Relaxed structures: Sb2SnSe5

In Sb2SnSe5, every Sb atom was replaced by Sc, As or Bi. Each began in the structure of Sb2SnSe5, and the atoms and the lattice relaxed within its symmetry.

Sb2SnSe5 (P1), relaxed in rVV10 (our DFT code):
8
Lattice="6.9008 0.0025 0.0063 -2.0822 6.0719 0.0007 0.0618 -3.6001 6.3486" pbc="T T T"
Sn 4.76 5.954 0.044
Se 2.223 0.306 1.236
Se 3.572 4.505 1.877
Sb -0.956 3.433 2.497
Se 5.192 1.302 4.021
Se 1.953 -1.027 4.498
Sb 1.351 2.994 5.188
Se 5.476 -1.587 5.966

Sb2SnSe5 (P1), relaxed in optB88-vdW (CP2K):
8
Lattice="6.9923 0.0211 0.0293 -2.0936 6.1836 0.0164 0.0742 -3.6457 6.3227" pbc="T T T"
Sn 4.839 6.113 0.071
Se 2.197 0.344 1.254
Se 3.69 4.628 1.891
Sb -0.929 3.519 2.476
Se 5.301 1.408 4.033
Se 1.995 -1.095 4.49
Sb 1.392 3.051 5.22
Se 5.524 -1.624 5.979

Sc2SnSe5 (P-1), relaxed in rVV10 (our DFT code):
{"group": "P-1", "cell": {"a": 5.605, "b": 6.719, "c": 6.844, "alpha": 80.16, "beta": 65.86, "gamma": 65.46}, "sites": [["Sc", "2i", 0.1931, 0.893, 0.7217], ["Se", "1h", 0.5, 0.5, 0.5], ["Se", "2i", 0.0839, 0.7191, 0.1045], ["Se", "2i", 0.2912, 0.0994, 0.3185], ["Sn", "1g", 0, 0.5, 0.5]]}

Sc2SnSe5 (P-1), relaxed in r2SCAN+D3(BJ) (our DFT code):
{"group": "P-1", "cell": {"a": 5.518, "b": 6.613, "c": 6.756, "alpha": 78.84, "beta": 65.91, "gamma": 65.35}, "sites": [["Sc", "2i", 0.1956, 0.3873, 0.2218], ["Se", "1d", 0.5, 0, 0], ["Se", "2i", 0.082, 0.2222, 0.6131], ["Se", "2i", 0.2846, 0.6111, 0.8195], ["Sn", "1a", 0, 0, 0]]}

Sc2SnSe5 (P-1), relaxed in optB88-vdW (CP2K):
{"group": "P-1", "cell": {"a": 5.593, "b": 6.705, "c": 6.814, "alpha": 79.81, "beta": 65.81, "gamma": 65.47}, "sites": [["Sc", "2i", 0.0875, 0.6034, 0.7207], ["Se", "1b", 0, 0, 0.5], ["Se", "2i", 0.1872, 0.2184, 0.8995], ["Se", "2i", 0.3883, 0.4052, 0.3179], ["Sn", "1f", 0.5, 0, 0.5]]}

As2SnSe5 (P1), relaxed in r2SCAN+D3(BJ) (our DFT code):
8
Lattice="6.6266 0.1371 -0.2293 -1.8757 6.168 0.2124 -0.2274 -3.5477 5.9259" pbc="T T T"
Sn 4.766 6.208 -0.008
Se 2.268 0.37 1.101
Se 3.574 4.664 1.657
As -0.96 3.515 2.557
Se 4.868 1.704 3.561
Se 1.541 -1.104 4.125
As 3.033 -2.835 4.847
Se 4.892 -1.467 5.492

As2SnSe5 (P1), relaxed in optB88-vdW (CP2K):
8
Lattice="6.7319 0.0603 -0.2501 -1.979 6.1502 0.1123 -0.204 -3.6225 5.9981" pbc="T T T"
Sn 4.753 6.082 -0.132
Se 2.291 0.335 1.16
Se 3.51 4.512 1.545
As -1.029 3.484 2.473
Se 4.982 1.489 3.468
Se 1.568 -1.091 4.234
As 3.063 -2.925 4.897
Se 5.04 -1.574 5.476

Bi2SnSe5 (P1), relaxed in r2SCAN+D3(BJ) (our DFT code):
8
Lattice="6.9534 -0.0741 0.1943 -2.1687 6.178 -0.0796 0.267 -3.682 6.2532" pbc="T T T"
Sn 4.651 5.998 0.16
Se 2.048 0.338 1.315
Se 3.577 4.475 1.91
Bi -0.889 3.603 2.304
Se 5.48 1.321 4.131
Se 2.251 -1.112 4.48
Bi 1.412 2.892 5.097
Se 5.684 -1.808 6.068

Bi2SnSe5 (P1), relaxed in optB88-vdW (CP2K):
8
Lattice="7.2365 -0.3071 0.0338 -2.457 6.0621 -0.1744 0.2511 -3.7177 6.4726" pbc="T T T"
Sn 4.629 5.635 -0.119
Se 2.076 0.306 1.368
Se 3.492 4.149 1.693
Bi -1.194 3.479 2.304
Se 5.582 0.868 4.058
Se 2.376 -1.166 4.633
Bi 1.157 2.607 5.192
Se 5.98 -2.027 5.954

As2SnSe5 (P1), held on the lattice of Sb2SnSe5, relaxed in rVV10 (our DFT code):
8
Lattice="6.9011 0.0024 0.006 -2.0824 6.072 0.001 0.0616 -3.5999 6.3488" pbc="T T T"
Sn 4.749 5.925 0.046
Se 2.245 0.405 1.106
Se 3.728 4.491 2.013
As -1.003 3.388 2.592
Se 5.213 1.387 3.952
Se 2.007 -1.148 4.341
As 1.303 3.089 5.244
Se 5.328 -1.658 6.033

As2SnSe5 (P1), held on the lattice of Sb2SnSe5, relaxed in r2SCAN+D3(BJ) (our DFT code):
8
Lattice="6.8446 0.1634 0.0454 -1.9239 6.2556 0.0782 0.0136 -3.6429 6.1429" pbc="T T T"
Sn 4.87 6.317 0.156
Se 2.195 0.481 1.084
Se 3.916 4.818 2.027
As -0.842 3.542 2.564
Se 5.229 1.782 3.904
Se 1.943 -1.214 4.201
As 1.415 3.298 5.186
Se 5.165 -1.616 5.959

As2SnSe5 (P1), held on the lattice of Sb2SnSe5, relaxed in optB88-vdW (CP2K):
8
Lattice="6.9927 0.0126 0.0285 -2.1012 6.1798 0.0158 0.0779 -3.643 6.3254" pbc="T T T"
Sn 4.818 6.066 0.076
Se 2.224 0.447 1.107
Se 3.846 4.588 2.029
As -0.969 3.465 2.574
Se 5.312 1.489 3.964
Se 2.059 -1.192 4.324
As 1.329 3.146 5.255
Se 5.369 -1.715 6.088
